Trigonal Ta2W3Ge from first principles

This crystal was derived from Ta2V3Ge (R-3m) by replacing V by W.

How was it computed?
Structure relaxed by r2SCAN in our DFT code. Relaxed separately: the hybrid HSE06 (our DFT code).

Computing times, on virtual CPUs of a shared AMD EPYC server
Method | k-points | One run
r2SCAN (our DFT code) | 10×10×10 | 72 s on 1 CPU
mBEEF (VASP) | 10×10×10 | not given
r2SCAN+SOC (our DFT code) | 10×10×10 | 76 s on 2 CPUs
HSE06 (our DFT code) | 8×8×8 | 50 s on 6 CPUs
One run is the wall time to compute the 6-atom cell from scratch, at fixed geometry with those k-points, plus any analysis of its bands, orbitals and charges, which differs between methods.

The plasma energy is the unscreened one, from the bands' slopes on the Fermi surface, which was sampled on a fine grid of its own, and not on the k-mesh. It is not the plasmon's energy, which is shifted by transitions between bands. Among metals that have been measured, Drude fits to optical data mostly come within 10% of such values for simple and noble metals. They are up to about 40% lower for transition metals and their compounds, and lower still for strongly correlated ones. The mean over directions is a root mean square. Spin-orbit coupling can matter with Ta and W: in tests on metals with 5d elements, it lowered the plasma energy by 5% typically and 17% at most. The resistivity is only the part that phonons cause in a perfect, ordered crystal, by the Boltzmann equation with harmonic phonons and no thermal expansion. In tests, half of 74 compounds measured 1.1 to 2 times r2SCAN's value, or 1.2 to 2.1 times PBEsol's, in part from their defects. A quarter measured more, carbides often several times as much, and a few about a third less than was computed. Spin-orbit coupling is left out, and can matter with Ta or W: in tests with Ta, W, Re, Ir and Pt, leaving it out put the resistivity 4 to 36% low. The mean over directions is the inverse of the mean conductivity, and is near a polycrystal's value. HSE06 tends to make a metal's bands too wide and its moments too large, so a GGA is often nearer to measurement.

Where are the atoms?
The crystal is trigonal (R-3m). Its primitive cell in JSON:
{"lattice_angstrom": [[2.6055, 1.5043, 4.2709], [-2.6055, 1.5043, 4.2709], [0.0, -3.0086, 4.2709]], "species": ["W", "W", "W", "Ge", "Ta", "Ta"], "fractional": [[0.0, 0.0, 0.5], [0.5, 0.0, 0.0], [0.0, 0.5, 0.0], [0.0, 0.0, 0.0], [0.3771, 0.3771, 0.3771], [0.6229, 0.6229, 0.6229]]}

What is known of its stability?
At 0 K, r2SCAN finds no imaginary vibration in a supercell of 48 atoms.

What does the calculation predict?
Property | r2SCAN | HSE06
Formation energy (eV/atom) | −0.038 | −0.086
Volume per atom (Å³) | 16.74 | 16.68
Resistivity from phonons at 300 K (mean over directions), in μΩ cm | 20.5 | n/a
Drude plasma energy (mean over directions), in eV | 2.85 | n/a

It has no band gap in r2SCAN, and the states at the Fermi level are mainly Ta d and W d. It has none in HSE06 either.